Relaxed structures: Fe6AlAsN2

Films of Fe6AlAsN2 with (100) faces were cut to different thicknesses. Each has the bulk's composition, and bare surfaces. Indices refer to the conventional cell of the ordered crystal (I-42m). The in-plane lattice was held at the bulk's, and all atoms relaxed.

The (100) surface of Fe6AlAsN2 (I-42m), 5.2 Å film, spin-polarized, relaxed in PBE:
20
Lattice="5.1891 0 0 0 7.7626 0 0 0 17.5969" pbc="T T F"
As 2.595 0 6.728
Fe 3.835 1.872 6.8
Fe 1.355 5.89 6.8
Al 2.595 3.881 7.009
N 0.157 1.966 7.717
N 5.032 5.797 7.717
Fe 0 3.881 7.772
Fe 0 0 7.878
Fe 1.914 1.836 8.198
Fe 3.275 5.927 8.198
Fe 4.509 2.045 9.399
Fe 0.68 5.717 9.399
Fe 2.595 3.881 9.719
Fe 2.595 0 9.825
N 2.752 1.915 9.88
N 2.437 5.847 9.88
Al 0 0 10.588
Fe 1.24 2.009 10.797
Fe 3.949 5.754 10.797
As 0 3.881 10.869

The (100) surface of Fe6AlAsN2 (I-42m), 7.8 Å film, spin-polarized, relaxed in PBE:
30
Lattice="5.1891 0 0 0 7.7626 0 0 0 20.1919" pbc="T T F"
Fe 3.735 1.93 6.684
Fe 1.454 5.832 6.684
As 2.595 0 7.001
N 0.137 1.96 7.49
Al 2.595 3.881 7.49
N 5.052 5.802 7.49
Fe 0 0 7.58
Fe 0 3.881 7.591
Fe 1.695 1.705 8.419
Fe 3.494 6.057 8.419
Fe 4.203 2.046 9.102
Fe 0.986 5.717 9.102
Al 0 0 10.096
Fe 2.595 0 10.096
N 2.595 1.912 10.096
As 0 3.881 10.096
Fe 2.595 3.881 10.096
N 2.595 5.85 10.096
Fe 0.986 2.046 11.09
Fe 4.203 5.717 11.09
Fe 3.494 1.705 11.773
Fe 1.695 6.057 11.773
Fe 0 0 12.612
Fe 0 3.881 12.601
N 5.052 1.96 12.702
Al 2.595 3.881 12.702
N 0.137 5.802 12.702
As 2.595 0 13.191
Fe 1.454 1.93 13.508
Fe 3.735 5.832 13.508

The (100) surface of Fe6AlAsN2 (I-42m), 10.4 Å film, spin-polarized, relaxed in PBE:
40
Lattice="5.1891 0 0 0 7.7626 0 0 0 22.7869" pbc="T T F"
Fe 3.765 1.917 6.668
Fe 1.424 5.846 6.668
As 2.595 0 6.954
Al 2.595 3.881 7.354
N 0.124 1.953 7.543
N 5.065 5.809 7.543
Fe 0 3.881 7.639
Fe 0 0 7.659
Fe 1.763 1.764 8.35
Fe 3.426 5.999 8.35
Fe 4.28 2.029 9.152
Fe 0.909 5.733 9.152
N 2.609 1.927 10.018
Fe 2.595 3.881 9.975
N 2.581 5.836 10.018
Fe 2.595 0 10.057
Al 0 0 10.207
As 0 3.881 10.185
Fe 1.08 2.085 11.141
Fe 4.109 5.677 11.141
Fe 3.675 1.796 11.645
Fe 1.514 5.967 11.645
As 2.595 0 12.602
Al 2.595 3.881 12.58
Fe 0 3.881 12.73
Fe 0 0 12.812
N 0.014 1.954 12.769
N 5.175 5.808 12.769
Fe 1.685 1.852 13.635
Fe 3.504 5.911 13.635
Fe 4.357 2.117 14.437
Fe 0.832 5.645 14.437
Fe 2.595 0 15.148
Fe 2.595 3.881 15.128
N 2.719 1.928 15.244
N 2.471 5.835 15.244
Al 0 0 15.433
As 0 3.881 15.833
Fe 1.171 1.964 16.118
Fe 4.018 5.798 16.118
